Crystal record: BaAgAl3 (I4mm)

BaAgAl3 was modelled from BaAgGa3 (I4mm) by replacing Ga by Al.

Method
Our DFT code relaxed the cell in PBEsol, with our DFT code's soft PAW datasets, plane waves to 420 eV, Gaussian smearing of 0.1 eV. A copy was also relaxed with the machine-learned potential PET-OMAD-S.

Computing times, on virtual CPUs of a shared AMD EPYC server
Method | k-points | One run
PBEsol (our DFT code) | 9×9×9 | 37 s on 1 CPU
r2SCAN (our DFT code) | 9×9×9 | 59 s on 1 CPU
MS1 (VASP) | 9×9×9 | not given
HSE06 (our DFT code) | 7×7×7 | 46 s on 4 CPUs
PET-OMAD-S | n/a | under 1 s on 1 CPU
One run is the wall time to compute the 5-atom cell from scratch, at fixed geometry with those k-points, plus any analysis of its bands, orbitals and charges, which differs between methods.

The plasma energy is the unscreened one, from the bands' slopes on the Fermi surface, which was sampled on a fine grid of its own, and not on the k-mesh. It is not the plasmon's energy, which is shifted by transitions between bands. Among metals that have been measured, Drude fits to optical data mostly come within 10% of such values for simple and noble metals. They are up to about 40% lower for transition metals and their compounds, and lower still for strongly correlated ones. The mean over directions is a root mean square. The resistivity is only the part that phonons cause in a perfect, ordered crystal, by the Boltzmann equation with harmonic phonons and no thermal expansion. In tests, half of 74 compounds measured 1.1 to 2 times r2SCAN's value, or 1.2 to 2.1 times PBEsol's, in part from their defects. A quarter measured more, carbides often several times as much, and a few about a third less than was computed. The mean over directions is the inverse of the mean conductivity, and is near a polycrystal's value.

Structure
data_BaAgAl3
_symmetry_space_group_name_H-M 'I4mm'
_symmetry_Int_Tables_number 107
_cell_length_a 4.459
_cell_length_b 4.459
_cell_length_c 11.443
_cell_angle_alpha 90
_cell_angle_beta 90
_cell_angle_gamma 90
loop_
_atom_site_label
_atom_site_fract_x
_atom_site_fract_y
_atom_site_fract_z
Al1 0 0 0.3892
Al2 0 0.5 0.2511
Ag1 0 0 0.6253
Ba1 0 0 0.9989

Properties
Method | Formation energy (eV/atom) | Volume per atom (Å³) | Resistivity from phonons at 300 K (mean over directions), in μΩ cm | Drude plasma energy (mean over directions), in eV
PBEsol | −0.269 | 22.75 | 22.4 | 4.89
PET-OMAD-S | −0.247 | 22.72 | n/a | n/a

It has no band gap in PBEsol. It has none in HSE06 either.

Stability
At 0 K, PBEsol finds no imaginary vibration in a supercell of 135 atoms.